Relaxed structures: TaMoN

The amount of As in TaMoN was varied, by putting it in place of one N atom in cells of 48, 24 and 12 atoms. In each cell the atoms and the lattice relaxed.

TaMoN (P4/nmm), relaxed in r2SCAN+SOC:
{"group": "P4/nmm", "origin": 2, "cell": {"a": 3.076, "c": 7.817}, "sites": [["Mo", "2c", 0.25, 0.25, 0.4028], ["N", "2c", 0.25, 0.25, 0.1229], ["Ta", "2c", 0.25, 0.25, 0.8336]]}

TaMoN (P4/nmm), relaxed in HISS+SOC:
{"group": "P4/nmm", "origin": 2, "cell": {"a": 3.057, "c": 7.752}, "sites": [["Mo", "2c", 0.25, 0.25, 0.4036], ["N", "2c", 0.25, 0.25, 0.1229], ["Ta", "2c", 0.25, 0.25, 0.8333]]}

As substituting for N in TaMoN (P4/nmm), 6.25% As, relaxed in r2SCAN:
{"group": "I4mm", "cell": {"a": 8.79, "c": 15.732}, "sites": [["As", "2a", 0, 0, 0.317], ["Mo", "2a", 0, 0, 0.1634], ["Mo", "2a", 0, 0, 0.6753], ["Mo", "4b", 0, 0.5, 0.1724], ["Mo", "8c", 0.2496, 0.2496, 0.6725], ["Mo", "8d", 0, 0.2507, 0.0752], ["Mo", "8d", 0, 0.2516, 0.5784], ["N", "2a", 0, 0, 0.8139], ["N", "4b", 0, 0.5, 0.3155], ["N", "8c", 0.2489, 0.2489, 0.812], ["N", "8d", 0, 0.2506, 0.9363], ["N", "8d", 0, 0.2516, 0.4395], ["Ta", "2a", 0, 0, 0.4722], ["Ta", "2a", 0, 0, 0.9574], ["Ta", "4b", 0, 0.5, 0.4609], ["Ta", "8c", 0.2489, 0.2489, 0.4573], ["Ta", "8d", 0, 0.2489, 0.7921], ["Ta", "8d", 0, 0.2703, 0.2876]]}

As substituting for N in TaMoN (P4/nmm), 6.25% As, relaxed in PBEsol:
{"group": "I4mm", "cell": {"a": 8.762, "c": 15.572}, "sites": [["As", "2a", 0, 0, 0.3167], ["Mo", "2a", 0, 0, 0.1632], ["Mo", "2a", 0, 0, 0.6751], ["Mo", "4b", 0, 0.5, 0.1726], ["Mo", "8c", 0.2498, 0.2498, 0.6724], ["Mo", "8d", 0, 0.2508, 0.0752], ["Mo", "8d", 0, 0.2518, 0.5785], ["N", "2a", 0, 0, 0.8128], ["N", "4b", 0, 0.5, 0.3148], ["N", "8c", 0.2496, 0.2496, 0.8111], ["N", "8d", 0, 0.2509, 0.4399], ["N", "8d", 0, 0.2509, 0.937], ["Ta", "2a", 0, 0, 0.4721], ["Ta", "2a", 0, 0, 0.9559], ["Ta", "4b", 0, 0.5, 0.4596], ["Ta", "8c", 0.249, 0.249, 0.4558], ["Ta", "8d", 0, 0.2485, 0.7935], ["Ta", "8d", 0, 0.2703, 0.2891]]}

As substituting for N in TaMoN (P4/nmm), 6.25% As, relaxed in r2SCAN+SOC:
{"group": "I4mm", "cell": {"a": 8.786, "c": 15.738}, "sites": [["As", "2a", 0, 0, 0.3173], ["Mo", "2a", 0, 0, 0.1636], ["Mo", "2a", 0, 0, 0.6754], ["Mo", "4b", 0, 0.5, 0.1724], ["Mo", "8c", 0.2497, 0.2497, 0.6726], ["Mo", "8d", 0, 0.2506, 0.075], ["Mo", "8d", 0, 0.2516, 0.5784], ["N", "2a", 0, 0, 0.8139], ["N", "4b", 0, 0.5, 0.3155], ["N", "8c", 0.2489, 0.2489, 0.8121], ["N", "8d", 0, 0.2507, 0.9361], ["N", "8d", 0, 0.2517, 0.4394], ["Ta", "2a", 0, 0, 0.4723], ["Ta", "2a", 0, 0, 0.9574], ["Ta", "4b", 0, 0.5, 0.4609], ["Ta", "8c", 0.2489, 0.2489, 0.4573], ["Ta", "8d", 0, 0.2488, 0.7921], ["Ta", "8d", 0, 0.2701, 0.2875]]}

As substituting for N in TaMoN (P4/nmm), 6.25% As, relaxed in HSE06:
{"group": "I4mm", "cell": {"a": 8.761, "c": 15.637}, "sites": [["As", "2a", 0, 0, 0.3166], ["Mo", "2a", 0, 0, 0.163], ["Mo", "2a", 0, 0, 0.6752], ["Mo", "4b", 0, 0.5, 0.1722], ["Mo", "8c", 0.2496, 0.2496, 0.6721], ["Mo", "8d", 0, 0.2507, 0.0756], ["Mo", "8d", 0, 0.2515, 0.5787], ["N", "2a", 0, 0, 0.8136], ["N", "4b", 0, 0.5, 0.315], ["N", "8c", 0.2491, 0.2491, 0.8115], ["N", "8d", 0, 0.2508, 0.9367], ["N", "8d", 0, 0.2513, 0.4396], ["Ta", "2a", 0, 0, 0.4721], ["Ta", "2a", 0, 0, 0.9571], ["Ta", "4b", 0, 0.5, 0.4608], ["Ta", "8c", 0.2489, 0.2489, 0.4571], ["Ta", "8d", 0, 0.2493, 0.7922], ["Ta", "8d", 0, 0.2706, 0.2881]]}

As substituting for N in TaMoN (P4/nmm), 12.5% As, relaxed in r2SCAN:
{"group": "I4mm", "cell": {"a": 6.271, "c": 15.849}, "sites": [["As", "2a", 0, 0, 0.4431], ["Mo", "2a", 0, 0, 0.29], ["Mo", "2a", 0, 0, 0.7974], ["Mo", "4b", 0, 0.5, 0.2964], ["Mo", "8c", 0.2489, 0.2489, 0.2022], ["N", "2a", 0, 0, 0.9416], ["N", "4b", 0, 0.5, 0.435], ["N", "8c", 0.2474, 0.2474, 0.0643], ["Ta", "2a", 0, 0, 0.0874], ["Ta", "2a", 0, 0, 0.5974], ["Ta", "4b", 0, 0.5, 0.0817], ["Ta", "8c", 0.2314, 0.2314, 0.9127]]}

As substituting for N in TaMoN (P4/nmm), 12.5% As, relaxed in PBEsol:
{"group": "I4mm", "cell": {"a": 6.249, "c": 15.696}, "sites": [["As", "2a", 0, 0, 0.4431], ["Mo", "2a", 0, 0, 0.2899], ["Mo", "2a", 0, 0, 0.7976], ["Mo", "4b", 0, 0.5, 0.2966], ["Mo", "8c", 0.2486, 0.2486, 0.2021], ["N", "2a", 0, 0, 0.9411], ["N", "4b", 0, 0.5, 0.4345], ["N", "8c", 0.2483, 0.2483, 0.0644], ["Ta", "2a", 0, 0, 0.0861], ["Ta", "2a", 0, 0, 0.5975], ["Ta", "4b", 0, 0.5, 0.0803], ["Ta", "8c", 0.2315, 0.2315, 0.914]]}

As substituting for N in TaMoN (P4/nmm), 12.5% As, relaxed in r2SCAN+SOC:
{"group": "I4mm", "cell": {"a": 6.27, "c": 15.851}, "sites": [["As", "2a", 0, 0, 0.4432], ["Mo", "2a", 0, 0, 0.29], ["Mo", "2a", 0, 0, 0.7973], ["Mo", "4b", 0, 0.5, 0.2964], ["Mo", "8c", 0.2489, 0.2489, 0.2022], ["N", "2a", 0, 0, 0.9416], ["N", "4b", 0, 0.5, 0.4351], ["N", "8c", 0.2474, 0.2474, 0.0643], ["Ta", "2a", 0, 0, 0.0874], ["Ta", "2a", 0, 0, 0.5974], ["Ta", "4b", 0, 0.5, 0.0817], ["Ta", "8c", 0.2314, 0.2314, 0.9126]]}

As substituting for N in TaMoN (P4/nmm), 12.5% As, relaxed in HSE06:
{"group": "I4mm", "cell": {"a": 6.25, "c": 15.765}, "sites": [["As", "2a", 0, 0, 0.443], ["Mo", "2a", 0, 0, 0.2898], ["Mo", "2a", 0, 0, 0.7974], ["Mo", "4b", 0, 0.5, 0.2961], ["Mo", "8c", 0.2487, 0.2487, 0.2025], ["N", "2a", 0, 0, 0.941], ["N", "4b", 0, 0.5, 0.4347], ["N", "8c", 0.2479, 0.2479, 0.0646], ["Ta", "2a", 0, 0, 0.0873], ["Ta", "2a", 0, 0, 0.5975], ["Ta", "4b", 0, 0.5, 0.0814], ["Ta", "8c", 0.2313, 0.2313, 0.9129]]}

As substituting for N in TaMoN (P4/nmm), 25% As, relaxed in r2SCAN:
12
Lattice="-3.0379 3.0379 0 -3.0379 -3.0379 0 3.0379 0 9.8682" pbc="T T T"
N -3.038 -1.519 1.894
N -3.038 1.519 1.894
Ta -1.519 0 2.045
Ta -4.557 0 2.255
Mo -3.038 -1.519 4.085
Mo -3.038 1.519 4.085
Mo -1.519 0 5.522
Mo 1.519 0 5.619
Ta 0 -1.519 7.478
Ta 0 1.519 7.478
N -1.519 0 7.663
As 1.519 0 9.192

As substituting for N in TaMoN (P4/nmm), 25% As, relaxed in PBEsol:
12
Lattice="-3.0247 3.0247 0 -3.0247 -3.0247 0 3.0247 0 9.7781" pbc="T T T"
N -3.025 -1.512 1.881
N -3.025 1.512 1.881
Ta -1.512 0 2.036
Ta -4.537 0 2.196
Mo -3.025 -1.512 4.045
Mo -3.025 1.512 4.045
Mo -1.512 0 5.475
Mo 1.512 0 5.561
Ta 0 -1.512 7.416
Ta 0 1.512 7.416
N -1.512 0 7.599
As 1.512 0 9.116

As substituting for N in TaMoN (P4/nmm), 25% As, relaxed in r2SCAN+SOC:
12
Lattice="-3.0378 3.0378 0 -3.0378 -3.0378 0 3.0378 0 9.8631" pbc="T T T"
N -3.038 -1.519 1.892
N -3.038 1.519 1.892
Ta -1.519 0 2.044
Ta -4.557 0 2.252
Mo -3.038 -1.519 4.083
Mo -3.038 1.519 4.083
Mo -1.519 0 5.521
Mo 1.519 0 5.615
Ta 0 -1.519 7.475
Ta 0 1.519 7.475
N -1.519 0 7.661
As 1.519 0 9.185

As substituting for N in TaMoN (P4/nmm), 25% As, relaxed in HSE06:
12
Lattice="-3.0271 3.0271 0 -3.0271 -3.0271 0 3.0271 0 9.8718" pbc="T T T"
N -3.027 -1.514 1.901
N -3.027 1.514 1.901
Ta -1.514 0 2.048
Ta -4.541 0 2.284
Mo -3.027 -1.514 4.09
Mo -3.027 1.514 4.09
Mo -1.514 0 5.517
Mo 1.514 0 5.614
Ta 0 -1.514 7.467
Ta 0 1.514 7.467
N -1.514 0 7.644
As 1.514 0 9.207

As substituting for N in TaMoN (P4/nmm), 25% As, relaxed in HISS+SOC:
12
Lattice="-3.02 3.02 0 -3.02 -3.02 0 3.02 0 9.8378" pbc="T T T"
N -3.02 -1.51 1.889
N -3.02 1.51 1.889
Ta -1.51 0 2.036
Ta -4.53 0 2.286
Mo -3.02 -1.51 4.076
Mo -3.02 1.51 4.076
Mo -1.51 0 5.501
Mo 1.51 0 5.595
Ta 0 -1.51 7.441
Ta 0 1.51 7.441
N -1.51 0 7.626
As 1.51 0 9.169
